Relaxed structures: Ti2NbRh3

In Ti2NbRh3, every Nb atom was replaced by Hf, Ta or W. Each began in the structure of Ti2NbRh3, and the atoms and the lattice relaxed within its symmetry.

Ti2NbRh3 (P4/mmm), relaxed in r2SCAN (our DFT code):
{"group": "P4/mmm", "cell": {"a": 2.95, "c": 10.371}, "sites": [["Nb", "1a", 0, 0, 0], ["Rh", "1d", 0.5, 0.5, 0.5], ["Rh", "2h", 0.5, 0.5, 0.1902], ["Ti", "2g", 0, 0, 0.3388]]}

Ti2NbRh3 (P4/mmm), relaxed in PBEsol (our DFT code):
{"group": "P4/mmm", "cell": {"a": 2.9, "c": 10.5}, "sites": [["Nb", "1a", 0, 0, 0], ["Rh", "1d", 0.5, 0.5, 0.5], ["Rh", "2h", 0.5, 0.5, 0.1854], ["Ti", "2g", 0, 0, 0.3387]]}

Ti2NbRh3 (P4/mmm), relaxed in vdW-DF3-opt1 (Quantum ESPRESSO):
{"group": "P4/mmm", "cell": {"a": 2.911, "c": 10.511}, "sites": [["Nb", "1a", 0, 0, 0], ["Rh", "1d", 0.5, 0.5, 0.5], ["Rh", "2h", 0.5, 0.5, 0.1864], ["Ti", "2g", 0, 0, 0.3388]]}

Ti2NbRh3 (P4/mmm), relaxed in HSEsol (our DFT code):
{"group": "P4/mmm", "cell": {"a": 2.886, "c": 10.477}, "sites": [["Nb", "1a", 0, 0, 0], ["Rh", "1d", 0.5, 0.5, 0.5], ["Rh", "2h", 0.5, 0.5, 0.1872], ["Ti", "2g", 0, 0, 0.3381]]}

Ti2NbRh3 (P4/mmm), relaxed in HSE06 (our DFT code):
{"group": "P4/mmm", "cell": {"a": 2.907, "c": 10.557}, "sites": [["Nb", "1a", 0, 0, 0], ["Rh", "1d", 0.5, 0.5, 0.5], ["Rh", "2h", 0.5, 0.5, 0.1871], ["Ti", "2g", 0, 0, 0.3379]]}

Ti2HfRh3 (P4/mmm), relaxed in PBEsol (our DFT code):
{"group": "P4/mmm", "cell": {"a": 3.005, "c": 10.108}, "sites": [["Hf", "1a", 0, 0, 0], ["Rh", "1d", 0.5, 0.5, 0.5], ["Rh", "2h", 0.5, 0.5, 0.1931], ["Ti", "2g", 0, 0, 0.3408]]}

Ti2HfRh3 (P4/mmm), relaxed in vdW-DF3-opt1 (Quantum ESPRESSO):
{"group": "P4/mmm", "cell": {"a": 3.014, "c": 10.12}, "sites": [["Hf", "1a", 0, 0, 0], ["Rh", "1d", 0.5, 0.5, 0.5], ["Rh", "2h", 0.5, 0.5, 0.1933], ["Ti", "2g", 0, 0, 0.3409]]}

Ti2HfRh3 (P4/mmm), relaxed in HSEsol (our DFT code):
{"group": "P4/mmm", "cell": {"a": 3.003, "c": 10.033}, "sites": [["Hf", "1a", 0, 0, 0], ["Rh", "1d", 0.5, 0.5, 0.5], ["Rh", "2h", 0.5, 0.5, 0.1985], ["Ti", "2g", 0, 0, 0.3407]]}

Ti2HfRh3 (P4/mmm), relaxed in HSE06 (our DFT code):
{"group": "P4/mmm", "cell": {"a": 3.032, "c": 10.086}, "sites": [["Hf", "1a", 0, 0, 0], ["Rh", "1d", 0.5, 0.5, 0.5], ["Rh", "2h", 0.5, 0.5, 0.1989], ["Ti", "2g", 0, 0, 0.3408]]}

Ti2TaRh3 (P4/mmm), relaxed in PBEsol (our DFT code):
{"group": "P4/mmm", "cell": {"a": 2.883, "c": 10.629}, "sites": [["Rh", "1d", 0.5, 0.5, 0.5], ["Rh", "2h", 0.5, 0.5, 0.1803], ["Ta", "1a", 0, 0, 0], ["Ti", "2g", 0, 0, 0.3386]]}

Ti2TaRh3 (P4/mmm), relaxed in vdW-DF3-opt1 (Quantum ESPRESSO):
{"group": "P4/mmm", "cell": {"a": 2.891, "c": 10.649}, "sites": [["Rh", "1d", 0.5, 0.5, 0.5], ["Rh", "2h", 0.5, 0.5, 0.1811], ["Ta", "1a", 0, 0, 0], ["Ti", "2g", 0, 0, 0.3387]]}

Ti2TaRh3 (P4/mmm), relaxed in HSEsol (our DFT code):
{"group": "P4/mmm", "cell": {"a": 2.879, "c": 10.529}, "sites": [["Rh", "1d", 0.5, 0.5, 0.5], ["Rh", "2h", 0.5, 0.5, 0.184], ["Ta", "1a", 0, 0, 0], ["Ti", "2g", 0, 0, 0.3378]]}

Ti2TaRh3 (P4/mmm), relaxed in HSE06 (our DFT code):
{"group": "P4/mmm", "cell": {"a": 2.901, "c": 10.603}, "sites": [["Rh", "1d", 0.5, 0.5, 0.5], ["Rh", "2h", 0.5, 0.5, 0.1841], ["Ta", "1a", 0, 0, 0], ["Ti", "2g", 0, 0, 0.3377]]}

Ti2WRh3 (P4/mmm), relaxed in PBEsol (our DFT code):
{"group": "P4/mmm", "cell": {"a": 2.82, "c": 10.855}, "sites": [["Rh", "1d", 0.5, 0.5, 0.5], ["Rh", "2h", 0.5, 0.5, 0.1719], ["Ti", "2g", 0, 0, 0.3379], ["W", "1a", 0, 0, 0]]}

Ti2WRh3 (P4/mmm), relaxed in vdW-DF3-opt1 (Quantum ESPRESSO):
{"group": "P4/mmm", "cell": {"a": 2.828, "c": 10.878}, "sites": [["Rh", "1d", 0.5, 0.5, 0.5], ["Rh", "2h", 0.5, 0.5, 0.1727], ["Ti", "2g", 0, 0, 0.3379], ["W", "1a", 0, 0, 0]]}

Ti2WRh3 (P4/mmm), relaxed in HSEsol (our DFT code):
{"group": "P4/mmm", "cell": {"a": 2.818, "c": 10.712}, "sites": [["Rh", "1d", 0.5, 0.5, 0.5], ["Rh", "2h", 0.5, 0.5, 0.1776], ["Ti", "2g", 0, 0, 0.3367], ["W", "1a", 0, 0, 0]]}

Ti2WRh3 (P4/mmm), relaxed in HSE06 (our DFT code):
{"group": "P4/mmm", "cell": {"a": 2.839, "c": 10.788}, "sites": [["Rh", "1d", 0.5, 0.5, 0.5], ["Rh", "2h", 0.5, 0.5, 0.1774], ["Ti", "2g", 0, 0, 0.3366], ["W", "1a", 0, 0, 0]]}

Ti2HfRh3 (P4/mmm), held on the lattice of Ti2NbRh3, relaxed in r2SCAN (our DFT code):
{"group": "P4/mmm", "cell": {"a": 2.95, "c": 10.371}, "sites": [["Hf", "1a", 0, 0, 0], ["Rh", "1d", 0.5, 0.5, 0.5], ["Rh", "2h", 0.5, 0.5, 0.1904], ["Ti", "2g", 0, 0, 0.3401]]}

Ti2HfRh3 (P4/mmm), held on the lattice of Ti2NbRh3, relaxed in PBEsol (our DFT code):
{"group": "P4/mmm", "cell": {"a": 2.9, "c": 10.5}, "sites": [["Hf", "1a", 0, 0, 0], ["Rh", "1d", 0.5, 0.5, 0.5], ["Rh", "2h", 0.5, 0.5, 0.1882], ["Ti", "2g", 0, 0, 0.3401]]}

Ti2HfRh3 (P4/mmm), held on the lattice of Ti2NbRh3, relaxed in vdW-DF3-opt1 (Quantum ESPRESSO):
{"group": "P4/mmm", "cell": {"a": 2.911, "c": 10.51}, "sites": [["Hf", "1a", 0, 0, 0], ["Rh", "1d", 0.5, 0.5, 0.5], ["Rh", "2h", 0.5, 0.5, 0.1886], ["Ti", "2g", 0, 0, 0.3401]]}

Ti2HfRh3 (P4/mmm), held on the lattice of Ti2NbRh3, relaxed in HSEsol (our DFT code):
{"group": "P4/mmm", "cell": {"a": 2.885, "c": 10.479}, "sites": [["Hf", "1a", 0, 0, 0], ["Rh", "1d", 0.5, 0.5, 0.5], ["Rh", "2h", 0.5, 0.5, 0.1923], ["Ti", "2g", 0, 0, 0.3399]]}

Ti2HfRh3 (P4/mmm), held on the lattice of Ti2NbRh3, relaxed in HSE06 (our DFT code):
{"group": "P4/mmm", "cell": {"a": 2.909, "c": 10.545}, "sites": [["Hf", "1a", 0, 0, 0], ["Rh", "1d", 0.5, 0.5, 0.5], ["Rh", "2h", 0.5, 0.5, 0.1922], ["Ti", "2g", 0, 0, 0.3398]]}
